Ni3Cu4Al5 (Cmm2)

Ni3Cu4Al5 was built from Ir3Cu4Al5 (Cmm2; itself made from Al2Cu by substitution) by replacing Ir by Co, then replacing Co by Ni.

How was it computed?
Structure relaxed by PBEsol in the program VASP. Relaxed separately: the machine-learned potential SevenNet-0.

Computing times, on virtual CPUs of a shared server
Method | k-points | One run
PBEsol (VASP) | 8×8×4 | 2.5 min on 6 CPUs
SevenNet-0 | n/a | under 1 s on 1 CPU
One run is the wall time to compute the 12-atom cell from scratch, at fixed geometry with those k-points, plus any analysis of its bands, orbitals and charges, which differs between methods.

A machine-learned potential finds that this structure, once disturbed, distorts and gains at least 211 meV per atom. The density of states is a broadened average over interpolated bands, and can be 20% or more from the value at the Fermi level itself. The properties listed below are for a state with no moment on Ni.

Where are the atoms?
data_Ni3Cu4Al5
_symmetry_space_group_name_H-M 'Cmm2'
_symmetry_Int_Tables_number 35
_cell_length_a 4.605
_cell_length_b 8.513
_cell_length_c 7.91
_cell_angle_alpha 90
_cell_angle_beta 90
_cell_angle_gamma 90
loop_
_atom_site_label
_atom_site_fract_x
_atom_site_fract_y
_atom_site_fract_z
Al1 0 0.343 0.2412
Al2 0 0 0.411
Al3 0 0.5 0.9311
Al4 0 0.5 0.6081
Cu1 0.25 0.25 0.9859
Cu2 0.25 0.25 0.5027
Ni1 0 0 0.1015
Ni2 0 0.134 0.7443

What does the calculation predict?
Property | Method and value
Formation energy (eV/atom) | PBEsol gives −0.093, SevenNet-0 gives −0.156
Volume per atom (Å³) | PBEsol gives 12.92, SevenNet-0 gives 13.23
Density of states within 0.4 eV of E_F (states/eV per atom) | PBEsol gives 0.46

It has no band gap in PBEsol, and the states at the Fermi level are mainly Ni d. The force field EAM disagrees on the volume per atom, giving 14.40 Å³.

What is known of its stability?
At 0 K, SevenNet-0 finds it unstable, with imaginary vibration at the zone centre (down to 105i cm⁻¹).